Tetragonal Cu2HgSnSe4 from first principles

The starting structure is that of CuGaSe2 (I-42d), with Ga replaced by equal parts of Hg and Sn in one ordered arrangement.

VASP relaxed the cell in PBE, with PBE PAW potentials (Cu, Se, Sn_d, Hg), a 500 eV cutoff, Gaussian smearing of 0.02 eV. A copy was also relaxed with the machine-learned potential SevenNet-l3i5.

Computing times, on virtual CPUs of a shared server
Method | k-points | One run
PBE (VASP) | 7×7×7 | 3.5 min on 8 CPUs
r2SCAN (VASP) | 7×7×7 | 26 min on 6 CPUs
SevenNet-l3i5 | n/a | under 1 s on 1 CPU
One run is the wall time to compute the 8-atom cell from scratch, at fixed geometry with those k-points, plus any analysis of its bands, orbitals and charges, which differs between methods.

The crystal is tetragonal, I-4 (No. 82), with a = 5.881 Å, c = 11.856 Å. Its sites are Cu 2d (1/2, 0, 1/4), 2a (0, 0, 0); Se 8g (0.285, 0.257, 0.3730); Sn 2c (0, 1/2, 1/4); Hg 2b (0, 0, 1/2). Cu has 4 Se at 2.43 to 2.45 Å; Sn has 4 Se at 2.64 Å; Hg has 4 Se at 2.71 Å.

Property | PBE | SevenNet-l3i5
Formation energy (eV/atom) | −0.273 | −0.279
Volume per atom (Å³) | 25.63 | 25.51
Bulk modulus (GPa) | n/a | 53
Shear modulus (GPa) | n/a | 16
Debye temperature from elasticity (K) | n/a | 183
Highest TO phonon at Γ (cm⁻¹) | n/a | 198

It has no band gap in PBE. Local-orbital PBEsol+D3(BJ) in the program SIESTA disagrees on the formation energy, giving −0.137 eV/atom.

A sample of this composition has been made, with a cell that fits I-42m (quoted by Sarmadian et al., 2016).

At 0 K, local-orbital PBEsol+D3(BJ) in the program SIESTA finds no imaginary vibration at the zone centre.